Relaxed structures: MoN

In MoN, one Mo atom in 16 (site 1 of 2) was replaced by La or Re. All runs used one cell of 32 atoms, in which the atoms and the lattice relaxed.

MoN (P63mc), relaxed in HSE03 (our DFT code):
{"group": "P6_3mc", "cell": {"a": 5.694, "c": 5.607}, "sites": [["Mo", "2a", 0, 0, 0.0042], ["Mo", "6c", 0.0282, 0.5141, 0.9981], ["N", "2b", "1/3", "2/3", 0.2716], ["N", "6c", 0.1665, 0.3331, 0.7425]]}

La substituting for Mo (site 1 of 2) in MoN (P63mc), 1 in 16, relaxed in r2SCAN (our DFT code):
{"group": "P3m1", "cell": {"a": 5.841, "c": 11.374}, "sites": [["La", "1a", 0, 0, 0.0042], ["Mo", "1a", 0, 0, 0.2578], ["Mo", "1a", 0, 0, 0.498], ["Mo", "1a", 0, 0, 0.7432], ["Mo", "3d", 0.0302, 0.5151, 0.0012], ["Mo", "3d", 0.034, 0.517, 0.5], ["Mo", "3d", 0.5145, 0.029, 0.2541], ["Mo", "3d", 0.5197, 0.0394, 0.7451], ["N", "1b", "1/3", "2/3", 0.3662], ["N", "1b", "1/3", "2/3", 0.8616], ["N", "1c", "2/3", "1/3", 0.1143], ["N", "1c", "2/3", "1/3", 0.6073], ["N", "3d", 0.1657, 0.3315, 0.6243], ["N", "3d", 0.1787, 0.3575, 0.1449], ["N", "3d", 0.3349, 0.1674, 0.3821], ["N", "3d", 0.356, 0.178, 0.8658]]}

La substituting for Mo (site 1 of 2) in MoN (P63mc), 1 in 16, relaxed in PBEsol (our DFT code):
{"group": "P3m1", "cell": {"a": 5.773, "c": 11.351}, "sites": [["La", "1a", 0, 0, 0.0029], ["Mo", "1a", 0, 0, 0.256], ["Mo", "1a", 0, 0, 0.4981], ["Mo", "1a", 0, 0, 0.7435], ["Mo", "3d", 0.0191, 0.5096, 0.001], ["Mo", "3d", 0.026, 0.513, 0.5002], ["Mo", "3d", 0.5111, 0.0221, 0.254], ["Mo", "3d", 0.5141, 0.0281, 0.7459], ["N", "1b", "1/3", "2/3", 0.3679], ["N", "1b", "1/3", "2/3", 0.8643], ["N", "1c", "2/3", "1/3", 0.1181], ["N", "1c", "2/3", "1/3", 0.6112], ["N", "3d", 0.166, 0.3319, 0.6239], ["N", "3d", 0.1786, 0.3573, 0.1424], ["N", "3d", 0.3338, 0.1669, 0.381], ["N", "3d", 0.3559, 0.1779, 0.8659]]}

La substituting for Mo (site 1 of 2) in MoN (P63mc), 1 in 16, relaxed in r2SCAN-L (VASP):
{"group": "P3m1", "cell": {"a": 5.857, "c": 11.429}, "sites": [["La", "1a", 0, 0, 0.0041], ["Mo", "1a", 0, 0, 0.2577], ["Mo", "1a", 0, 0, 0.4983], ["Mo", "1a", 0, 0, 0.7434], ["Mo", "3d", 0.0277, 0.5139, 0.0009], ["Mo", "3d", 0.0325, 0.5163, 0.5], ["Mo", "3d", 0.5138, 0.0276, 0.254], ["Mo", "3d", 0.5186, 0.0373, 0.7453], ["N", "1b", "1/3", "2/3", 0.3658], ["N", "1b", "1/3", "2/3", 0.8612], ["N", "1c", "2/3", "1/3", 0.1143], ["N", "1c", "2/3", "1/3", 0.6074], ["N", "3d", 0.166, 0.332, 0.6246], ["N", "3d", 0.1785, 0.357, 0.1445], ["N", "3d", 0.3348, 0.1674, 0.3823], ["N", "3d", 0.3557, 0.1778, 0.8661]]}

La substituting for Mo (site 1 of 2) in MoN (P63mc), 1 in 16, relaxed in r2SCAN+SOC (our DFT code):
{"group": "P3m1", "cell": {"a": 5.841, "c": 11.375}, "sites": [["La", "1a", 0, 0, 0.0041], ["Mo", "1a", 0, 0, 0.2578], ["Mo", "1a", 0, 0, 0.498], ["Mo", "1a", 0, 0, 0.7431], ["Mo", "3d", 0.0301, 0.5151, 0.0011], ["Mo", "3d", 0.0341, 0.517, 0.5], ["Mo", "3d", 0.5144, 0.0289, 0.254], ["Mo", "3d", 0.5197, 0.0395, 0.7451], ["N", "1b", "1/3", "2/3", 0.3662], ["N", "1b", "1/3", "2/3", 0.8615], ["N", "1c", "2/3", "1/3", 0.1144], ["N", "1c", "2/3", "1/3", 0.6073], ["N", "3d", 0.1657, 0.3314, 0.6244], ["N", "3d", 0.1787, 0.3574, 0.1449], ["N", "3d", 0.3349, 0.1674, 0.3822], ["N", "3d", 0.3561, 0.178, 0.8658]]}

La substituting for Mo (site 1 of 2) in MoN (P63mc), 1 in 16, relaxed in HSE03 (our DFT code):
{"group": "P3m1", "cell": {"a": 5.802, "c": 11.307}, "sites": [["La", "1a", 0, 0, 0.0038], ["Mo", "1a", 0, 0, 0.2578], ["Mo", "1a", 0, 0, 0.4979], ["Mo", "1a", 0, 0, 0.7433], ["Mo", "3d", 0.0279, 0.5139, 0.0017], ["Mo", "3d", 0.0345, 0.5172, 0.5], ["Mo", "3d", 0.5143, 0.0286, 0.254], ["Mo", "3d", 0.5201, 0.0402, 0.7453], ["N", "1b", "1/3", "2/3", 0.3668], ["N", "1b", "1/3", "2/3", 0.8627], ["N", "1c", "2/3", "1/3", 0.1164], ["N", "1c", "2/3", "1/3", 0.6075], ["N", "3d", 0.1657, 0.3315, 0.6237], ["N", "3d", 0.1788, 0.3576, 0.1445], ["N", "3d", 0.3352, 0.1676, 0.3817], ["N", "3d", 0.3567, 0.1784, 0.8655]]}

La substituting for Mo (site 1 of 2) in MoN (P63mc), 1 in 16, relaxed in HSE06 (our DFT code):
{"group": "P3m1", "cell": {"a": 5.801, "c": 11.297}, "sites": [["La", "1a", 0, 0, 0.0041], ["Mo", "1a", 0, 0, 0.2581], ["Mo", "1a", 0, 0, 0.4978], ["Mo", "1a", 0, 0, 0.7434], ["Mo", "3d", 0.0289, 0.5145, 0.0017], ["Mo", "3d", 0.0354, 0.5177, 0.5], ["Mo", "3d", 0.5147, 0.0294, 0.254], ["Mo", "3d", 0.5206, 0.0412, 0.7453], ["N", "1b", "1/3", "2/3", 0.3667], ["N", "1b", "1/3", "2/3", 0.8624], ["N", "1c", "2/3", "1/3", 0.1163], ["N", "1c", "2/3", "1/3", 0.6071], ["N", "3d", 0.1656, 0.3313, 0.6235], ["N", "3d", 0.1789, 0.3579, 0.1447], ["N", "3d", 0.3357, 0.1679, 0.3817], ["N", "3d", 0.3571, 0.1786, 0.8654]]}

Re substituting for Mo (site 1 of 2) in MoN (P63mc), 1 in 16, relaxed in r2SCAN (our DFT code):
{"group": "P3m1", "cell": {"a": 5.731, "c": 11.284}, "sites": [["Mo", "1a", 0, 0, 0.248], ["Mo", "1a", 0, 0, 0.4973], ["Mo", "1a", 0, 0, 0.7464], ["Mo", "3d", 0.0281, 0.5141, 0.501], ["Mo", "3d", 0.0295, 0.5148, 0.001], ["Mo", "3d", 0.5139, 0.0278, 0.751], ["Mo", "3d", 0.5144, 0.0288, 0.2511], ["N", "1b", "1/3", "2/3", 0.3631], ["N", "1b", "1/3", "2/3", 0.8628], ["N", "1c", "2/3", "1/3", 0.1126], ["N", "1c", "2/3", "1/3", 0.6134], ["N", "3d", 0.1661, 0.3322, 0.1286], ["N", "3d", 0.1663, 0.3326, 0.6294], ["N", "3d", 0.3317, 0.1659, 0.8803], ["N", "3d", 0.3333, 0.1667, 0.3793], ["Re", "1a", 0, 0, 0.9967]]}

Re substituting for Mo (site 1 of 2) in MoN (P63mc), 1 in 16, relaxed in PBEsol (our DFT code):
{"group": "P3m1", "cell": {"a": 5.676, "c": 11.255}, "sites": [["Mo", "1a", 0, 0, 0.2479], ["Mo", "1a", 0, 0, 0.4971], ["Mo", "1a", 0, 0, 0.7461], ["Mo", "3d", 0.0204, 0.5102, 0.5009], ["Mo", "3d", 0.0227, 0.5114, 0.001], ["Mo", "3d", 0.5101, 0.0201, 0.7509], ["Mo", "3d", 0.5106, 0.0213, 0.251], ["N", "1b", "1/3", "2/3", 0.3656], ["N", "1b", "1/3", "2/3", 0.8652], ["N", "1c", "2/3", "1/3", 0.115], ["N", "1c", "2/3", "1/3", 0.6158], ["N", "3d", 0.1662, 0.3325, 0.1282], ["N", "3d", 0.1665, 0.3329, 0.6286], ["N", "3d", 0.332, 0.166, 0.8795], ["N", "3d", 0.3335, 0.1667, 0.3785], ["Re", "1a", 0, 0, 0.9966]]}

Re substituting for Mo (site 1 of 2) in MoN (P63mc), 1 in 16, relaxed in r2SCAN-L (VASP):
{"group": "P3m1", "cell": {"a": 5.751, "c": 11.346}, "sites": [["Mo", "1a", 0, 0, 0.2481], ["Mo", "1a", 0, 0, 0.4973], ["Mo", "1a", 0, 0, 0.7465], ["Mo", "3d", 0.0267, 0.5134, 0.5009], ["Mo", "3d", 0.0283, 0.5142, 0.001], ["Mo", "3d", 0.5132, 0.0265, 0.7507], ["Mo", "3d", 0.5137, 0.0273, 0.2511], ["N", "1b", "1/3", "2/3", 0.3631], ["N", "1b", "1/3", "2/3", 0.8627], ["N", "1c", "2/3", "1/3", 0.1125], ["N", "1c", "2/3", "1/3", 0.6132], ["N", "3d", 0.1663, 0.3327, 0.6293], ["N", "3d", 0.1667, 0.3335, 0.1291], ["N", "3d", 0.3334, 0.1667, 0.3794], ["N", "3d", 0.3334, 0.1667, 0.8801], ["Re", "1a", 0, 0, 0.9968]]}

Re substituting for Mo (site 1 of 2) in MoN (P63mc), 1 in 16, relaxed in r2SCAN+SOC (our DFT code):
{"group": "P3m1", "cell": {"a": 5.731, "c": 11.285}, "sites": [["Mo", "1a", 0, 0, 0.248], ["Mo", "1a", 0, 0, 0.4973], ["Mo", "1a", 0, 0, 0.7464], ["Mo", "3d", 0.0282, 0.5141, 0.501], ["Mo", "3d", 0.0295, 0.5148, 0.001], ["Mo", "3d", 0.5139, 0.0278, 0.7509], ["Mo", "3d", 0.5144, 0.0288, 0.2511], ["N", "1b", "1/3", "2/3", 0.363], ["N", "1b", "1/3", "2/3", 0.8628], ["N", "1c", "2/3", "1/3", 0.1125], ["N", "1c", "2/3", "1/3", 0.6134], ["N", "3d", 0.1661, 0.3322, 0.1286], ["N", "3d", 0.1663, 0.3327, 0.6294], ["N", "3d", 0.3318, 0.1659, 0.8803], ["N", "3d", 0.3333, 0.1667, 0.3793], ["Re", "1a", 0, 0, 0.9968]]}

Re substituting for Mo (site 1 of 2) in MoN (P63mc), 1 in 16, relaxed in HSE03 (our DFT code):
{"group": "P3m1", "cell": {"a": 5.691, "c": 11.213}, "sites": [["Mo", "1a", 0, 0, 0.2482], ["Mo", "1a", 0, 0, 0.4976], ["Mo", "1a", 0, 0, 0.7467], ["Mo", "3d", 0.0279, 0.514, 0.5011], ["Mo", "3d", 0.0294, 0.5147, 0.0011], ["Mo", "3d", 0.5138, 0.0276, 0.7509], ["Mo", "3d", 0.5143, 0.0286, 0.2513], ["N", "1b", "1/3", "2/3", 0.3641], ["N", "1b", "1/3", "2/3", 0.8636], ["N", "1c", "2/3", "1/3", 0.1134], ["N", "1c", "2/3", "1/3", 0.6144], ["N", "3d", 0.1661, 0.3321, 0.6289], ["N", "3d", 0.1662, 0.3325, 0.1281], ["N", "3d", 0.3322, 0.1661, 0.8798], ["N", "3d", 0.333, 0.1665, 0.3788], ["Re", "1a", 0, 0, 0.9971]]}

Re substituting for Mo (site 1 of 2) in MoN (P63mc), 1 in 16, relaxed in HSE06 (our DFT code):
{"group": "P3m1", "cell": {"a": 5.689, "c": 11.205}, "sites": [["Mo", "1a", 0, 0, 0.2482], ["Mo", "1a", 0, 0, 0.4975], ["Mo", "1a", 0, 0, 0.7466], ["Mo", "3d", 0.0287, 0.5143, 0.5011], ["Mo", "3d", 0.0302, 0.5151, 0.0011], ["Mo", "3d", 0.5142, 0.0285, 0.7509], ["Mo", "3d", 0.5147, 0.0294, 0.2513], ["N", "1b", "1/3", "2/3", 0.3639], ["N", "1b", "1/3", "2/3", 0.8635], ["N", "1c", "2/3", "1/3", 0.1133], ["N", "1c", "2/3", "1/3", 0.6142], ["N", "3d", 0.166, 0.332, 0.6289], ["N", "3d", 0.1662, 0.3325, 0.1281], ["N", "3d", 0.3323, 0.1661, 0.8798], ["N", "3d", 0.3328, 0.1664, 0.3789], ["Re", "1a", 0, 0, 0.9971]]}
